Relaxed structures: Ir8Co

Films of Ir8Co with (100) faces were cut to different thicknesses. Each has the bulk's composition, and bare surfaces. Indices refer to the conventional cell of the ordered crystal (I4/mmm). On the cubic axes of the simpler crystal in which Co and Ir aren't told apart, (100) is of the type {110}. The in-plane lattice was held at the bulk's, and all atoms relaxed.

Ir8Co (I4/mmm), relaxed in PBEsol:
{"group": "I4/mmm", "cell": {"a": 8.049, "c": 3.795}, "sites": [["Co", "2a", 0, 0, 0], ["Ir", "8h", 0.1654, 0.1654, 0.5], ["Ir", "8i", 0, 0.3319, 0]]}

The (100) surface of Ir8Co (I4/mmm), 4.0 Å film, spin-polarized, relaxed in PBEsol:
9
Lattice="8.0489 0 0 0 3.7947 0 0 0 15.7054" pbc="T T F"
Ir 0 0 6.603
Ir 2.726 0 6.626
Ir 5.323 0 6.626
Ir 1.359 1.897 7.853
Co 4.024 1.897 7.853
Ir 6.69 1.897 7.853
Ir 0 0 9.103
Ir 2.726 0 9.08
Ir 5.323 0 9.08

The (100) surface of Ir8Co (I4/mmm), 4.0 Å film, spin-polarized, relaxed in r2SCAN:
9
Lattice="8.0779 0 0 0 3.8088 0 0 0 15.7054" pbc="T T F"
Ir 0 0 6.583
Ir 2.738 0 6.621
Ir 5.34 0 6.621
Ir 1.351 1.904 7.853
Co 4.039 1.904 7.853
Ir 6.727 1.904 7.853
Ir 0 0 9.123
Ir 2.738 0 9.084
Ir 5.34 0 9.084

The (100) surface of Ir8Co (I4/mmm), 8.0 Å film, spin-polarized, relaxed in PBEsol:
18
Lattice="8.0489 0 0 0 3.7947 0 0 0 19.7288" pbc="T T F"
Ir 0 0 6.593
Ir 2.755 0 6.665
Ir 5.294 0 6.665
Ir 1.362 1.897 7.792
Ir 6.687 1.897 7.792
Co 4.024 1.897 7.931
Ir 0 0 9.18
Ir 2.69 0 9.208
Ir 5.359 0 9.208
Ir 1.335 1.897 10.52
Ir 4.024 1.897 10.549
Ir 6.714 1.897 10.52
Co 0 0 11.798
Ir 2.663 0 11.936
Ir 5.386 0 11.936
Ir 1.27 1.897 13.064
Ir 4.024 1.897 13.136
Ir 6.779 1.897 13.064

The (100) surface of Ir8Co (I4/mmm), 12.1 Å film, spin-polarized, relaxed in PBEsol:
27
Lattice="8.0489 0 0 0 3.7947 0 0 0 23.7521" pbc="T T F"
Ir 0 0 6.598
Ir 2.756 0 6.654
Ir 5.292 0 6.654
Ir 1.358 1.897 7.768
Ir 6.691 1.897 7.768
Co 4.024 1.897 7.907
Ir 0 0 9.207
Ir 2.681 0 9.201
Ir 5.368 0 9.201
Ir 4.024 1.897 10.539
Ir 1.327 1.897 10.554
Ir 6.722 1.897 10.554
Co 0 0 11.876
Ir 2.665 0 11.876
Ir 5.384 0 11.876
Ir 1.327 1.897 13.198
Ir 4.024 1.897 13.214
Ir 6.722 1.897 13.198
Ir 0 0 14.545
Ir 2.681 0 14.551
Ir 5.368 0 14.551
Co 4.024 1.897 15.845
Ir 1.358 1.897 15.984
Ir 6.691 1.897 15.984
Ir 2.756 0 17.099
Ir 5.292 0 17.099
Ir 0 0 17.154

The (100) surface of Ir8Co (I4/mmm), 12.1 Å film, spin-polarized, relaxed in r2SCAN (doubtful):
27
Lattice="8.0779 0 0 0 3.8088 0 0 0 23.7521" pbc="T T F"
Ir 0 0 6.571
Ir 2.765 0 6.619
Ir 5.313 0 6.619
Ir 1.357 1.904 7.747
Ir 6.721 1.904 7.747
Co 4.039 1.904 7.809
Ir 0 0 9.182
Ir 2.68 0 9.195
Ir 5.398 0 9.195
Ir 1.34 1.904 10.541
Ir 4.039 1.904 10.516
Ir 6.737 1.904 10.541
Co 0 0 11.876
Ir 2.675 0 11.876
Ir 5.403 0 11.876
Ir 1.34 1.904 13.211
Ir 4.039 1.904 13.236
Ir 6.737 1.904 13.211
Ir 0 0 14.57
Ir 2.68 0 14.558
Ir 5.398 0 14.558
Co 4.039 1.904 15.943
Ir 1.357 1.904 16.006
Ir 6.721 1.904 16.006
Ir 2.765 0 17.133
Ir 5.313 0 17.133
Ir 0 0 17.181

The (100) surface of Ir8Co (I4/mmm), 16.1 Å film, spin-polarized, relaxed in PBEsol:
36
Lattice="8.0489 0 0 0 3.7947 0 0 0 27.7755" pbc="T T F"
Ir 0 0 6.6
Ir 2.757 0 6.657
Ir 5.292 0 6.657
Ir 1.357 1.897 7.765
Ir 6.692 1.897 7.765
Co 4.024 1.897 7.894
Ir 0 0 9.21
Ir 2.68 0 9.206
Ir 5.369 0 9.206
Ir 1.328 1.897 10.543
Ir 4.024 1.897 10.542
Ir 6.721 1.897 10.543
Co 0 0 11.856
Ir 2.669 0 11.868
Ir 5.38 0 11.868
Ir 1.333 1.897 13.194
Ir 4.024 1.897 13.237
Ir 6.716 1.897 13.194
Ir 0 0 14.539
Ir 2.691 0 14.581
Ir 5.357 0 14.581
Ir 1.355 1.897 15.908
Co 4.024 1.897 15.919
Ir 6.694 1.897 15.908
Ir 0 0 17.233
Ir 2.697 0 17.232
Ir 5.352 0 17.232
Ir 1.344 1.897 18.569
Ir 4.024 1.897 18.566
Ir 6.705 1.897 18.569
Co 0 0 19.882
Ir 2.668 0 20.011
Ir 5.381 0 20.011
Ir 1.267 1.897 21.118
Ir 6.782 1.897 21.118
Ir 4.024 1.897 21.176

The (100) surface of Ir8Co (I4/mmm), 16.1 Å film, spin-polarized, relaxed in r2SCAN (doubtful):
36
Lattice="8.0779 0 0 0 3.8088 0 0 0 27.7755" pbc="T T F"
Ir 0 0 6.551
Ir 2.766 0 6.608
Ir 5.312 0 6.608
Ir 1.351 1.904 7.724
Ir 6.726 1.904 7.724
Co 4.039 1.904 7.789
Ir 0 0 9.171
Ir 2.682 0 9.182
Ir 5.396 0 9.182
Ir 1.339 1.904 10.519
Ir 4.039 1.904 10.508
Ir 6.739 1.904 10.519
Co 0 0 11.84
Ir 2.678 0 11.849
Ir 5.4 0 11.849
Ir 1.342 1.904 13.197
Ir 4.039 1.904 13.231
Ir 6.736 1.904 13.197
Ir 0 0 14.544
Ir 2.697 0 14.579
Ir 5.381 0 14.579
Ir 1.361 1.904 15.926
Co 4.039 1.904 15.935
Ir 6.717 1.904 15.926
Ir 0 0 17.267
Ir 2.7 0 17.257
Ir 5.378 0 17.257
Ir 1.357 1.904 18.594
Ir 4.039 1.904 18.605
Ir 6.721 1.904 18.594
Co 0 0 19.987
Ir 2.688 0 20.052
Ir 5.39 0 20.052
Ir 1.273 1.904 21.167
Ir 4.039 1.904 21.225
Ir 6.805 1.904 21.167
